Relaxed structures: In4Al2P5As

In In4Al2P5As, one Al atom in 4 (site 1 of 2) was replaced by Ti, Ga or Pb. All runs used one cell of 24 atoms, in which the atoms and the lattice relaxed.

In4Al2P5As (Pmm2), relaxed in r2SCAN (VASP):
{"group": "Pmm2", "cell": {"a": 4.089, "b": 4.089, "c": 17.405}, "sites": [["Al", "1a", 0, 0, 0.9926], ["Al", "1d", 0.5, 0.5, 0.8447], ["As", "1b", 0, 0.5, 0.592], ["In", "1a", 0, 0, 0.326], ["In", "1a", 0, 0, 0.6843], ["In", "1d", 0.5, 0.5, 0.1528], ["In", "1d", 0.5, 0.5, 0.4996], ["P", "1b", 0, 0.5, 0.2394], ["P", "1b", 0, 0.5, 0.9186], ["P", "1c", 0.5, 0, 0.0652], ["P", "1c", 0.5, 0, 0.4128], ["P", "1c", 0.5, 0, 0.772]]}

In4Al2P5As (Pmm2), relaxed in PBEsol (VASP):
{"group": "Pmm2", "cell": {"a": 4.081, "b": 4.082, "c": 17.323}, "sites": [["Al", "1a", 0, 0, 0.9928], ["Al", "1d", 0.5, 0.5, 0.8447], ["As", "1b", 0, 0.5, 0.5918], ["In", "1a", 0, 0, 0.326], ["In", "1a", 0, 0, 0.6843], ["In", "1d", 0.5, 0.5, 0.153], ["In", "1d", 0.5, 0.5, 0.4992], ["P", "1b", 0, 0.5, 0.2395], ["P", "1b", 0, 0.5, 0.9187], ["P", "1c", 0.5, 0, 0.0657], ["P", "1c", 0.5, 0, 0.4126], ["P", "1c", 0.5, 0, 0.7717]]}

Ti substituting for Al (site 1 of 2) in In4Al2P5As (Pmm2), 1 in 4, spin-polarized, relaxed in r2SCAN (VASP):
24
Lattice="-4.1277 4.1227 0 -4.1277 -4.1227 0 4.1277 0 17.2702" pbc="T T T"
P -6.143 0 1.133
P -2.112 0 1.133
In -2.064 -2.061 2.649
In -2.064 2.061 2.649
P -4.128 -2.069 4.141
P -4.128 2.069 4.141
In -4.128 0 5.628
In 0 0 5.647
P -6.186 0 7.131
P -2.069 0 7.131
In -2.064 -2.061 8.631
In -2.064 2.061 8.631
As 0 -2.053 10.223
As 0 2.053 10.223
In -4.128 0 11.805
In 0 0 11.834
P -2.077 0 13.327
P 2.077 0 13.327
Al -2.064 -2.061 14.582
Al -2.064 2.061 14.582
P 0 -2.005 15.845
P 0 2.005 15.845
Ti -4.128 0 17.133
Al 0 0 17.139

Ti substituting for Al (site 1 of 2) in In4Al2P5As (Pmm2), 1 in 4, spin-polarized, relaxed in PBEsol (VASP):
24
Lattice="-4.1084 4.1021 0 -4.1084 -4.1021 0 4.1084 0 17.2361" pbc="T T T"
P -6.146 0 1.121
P -2.071 0 1.121
In -2.054 -2.051 2.645
In -2.054 2.051 2.645
P -4.108 -2.056 4.134
P -4.108 2.056 4.134
In -4.108 0 5.62
In 0 0 5.633
P -6.159 0 7.114
P -2.058 0 7.114
In -2.054 -2.051 8.609
In -2.054 2.051 8.609
As 0 -2.045 10.2
As 0 2.045 10.2
In -4.108 0 11.785
In 0 0 11.807
P -2.063 0 13.297
P 2.063 0 13.297
Al -2.054 -2.051 14.558
Al -2.054 2.051 14.558
P 0 -2.023 15.829
P 0 2.023 15.829
Ti -4.108 0 17.105
Al 0 0 17.107

Ga substituting for Al (site 1 of 2) in In4Al2P5As (Pmm2), 1 in 4, relaxed in r2SCAN (VASP):
24
Lattice="-4.0866 4.0885 0 -4.0866 -4.0885 0 4.0866 0 17.4238" pbc="T T T"
P -6.128 0 1.144
P -2.045 0 1.144
In -2.043 -2.044 2.665
In -2.043 2.044 2.665
P -4.087 -2.044 4.174
P -4.087 2.044 4.174
In -4.087 0 5.683
In 0 0 5.682
P -6.13 0 7.194
P -2.043 0 7.194
In -2.043 -2.044 8.705
In -2.043 2.044 8.705
As 0 -2.045 10.314
As 0 2.045 10.314
In -4.087 0 11.923
In 0 0 11.92
P -2.042 0 13.45
P 2.042 0 13.45
Al -2.043 -2.044 14.714
Al -2.043 2.044 14.714
P 0 -2.043 15.998
P 0 2.043 15.998
Ga -4.087 0 17.291
Al 0 0 17.293

Ga substituting for Al (site 1 of 2) in In4Al2P5As (Pmm2), 1 in 4, relaxed in PBEsol (VASP):
24
Lattice="-4.0763 4.0784 0 -4.0763 -4.0784 0 4.0763 0 17.3409" pbc="T T T"
P -6.117 0 1.144
P -2.036 0 1.144
In -2.038 -2.039 2.655
In -2.038 2.039 2.655
P -4.076 -2.038 4.155
P -4.076 2.038 4.155
In -4.076 0 5.655
In 0 0 5.652
P -6.115 0 7.156
P -2.037 0 7.156
In -2.038 -2.039 8.657
In -2.038 2.039 8.657
As 0 -2.041 10.262
As 0 2.041 10.262
In -4.076 0 11.868
In 0 0 11.861
P -2.035 0 13.382
P 2.035 0 13.382
Al -2.038 -2.039 14.645
Al -2.038 2.039 14.645
P 0 -2.043 15.927
P 0 2.043 15.927
Ga -4.076 0 17.214
Al 0 0 17.214

Pb substituting for Al (site 1 of 2) in In4Al2P5As (Pmm2), 1 in 4, spin-polarized, relaxed in r2SCAN (VASP):
24
Lattice="-4.1577 4.1371 0 -4.1577 -4.1371 0 4.1577 0 17.5246" pbc="T T T"
P -5.985 0 1.327
P -2.33 0 1.327
In -2.079 -2.069 2.805
In -2.079 2.069 2.805
P -4.158 -2.114 4.288
P -4.158 2.114 4.288
In -4.158 0 5.733
In 0 0 5.831
P -6.21 0 7.264
P -2.105 0 7.264
In -2.079 -2.069 8.759
In -2.079 2.069 8.759
As 0 -2.041 10.34
As 0 2.041 10.34
In -4.158 0 11.887
In 0 0 11.978
P -2.119 0 13.433
P 2.119 0 13.433
Al -2.079 -2.069 14.679
Al -2.079 2.069 14.679
P 0 -1.888 15.9
P 0 1.888 15.9
Pb -4.158 0 17.444
Al 0 0 17.355

Pb substituting for Al (site 1 of 2) in In4Al2P5As (Pmm2), 1 in 4, spin-polarized, relaxed in PBEsol (VASP):
24
Lattice="-4.1463 4.1206 0 -4.1463 -4.1206 0 4.1463 0 17.4552" pbc="T T T"
P -5.969 0 1.325
P -2.324 0 1.325
In -2.073 -2.06 2.797
In -2.073 2.06 2.797
P -4.146 -2.107 4.269
P -4.146 2.107 4.269
In -4.146 0 5.705
In 0 0 5.81
P -6.191 0 7.23
P -2.102 0 7.23
In -2.073 -2.06 8.72
In -2.073 2.06 8.72
As 0 -2.031 10.297
As 0 2.031 10.297
In -4.146 0 11.84
In 0 0 11.934
P -2.111 0 13.378
P 2.111 0 13.378
Al -2.073 -2.06 14.623
Al -2.073 2.06 14.623
P 0 -1.894 15.84
P 0 1.894 15.84
Al 0 0 17.281
Pb -4.146 0 17.389
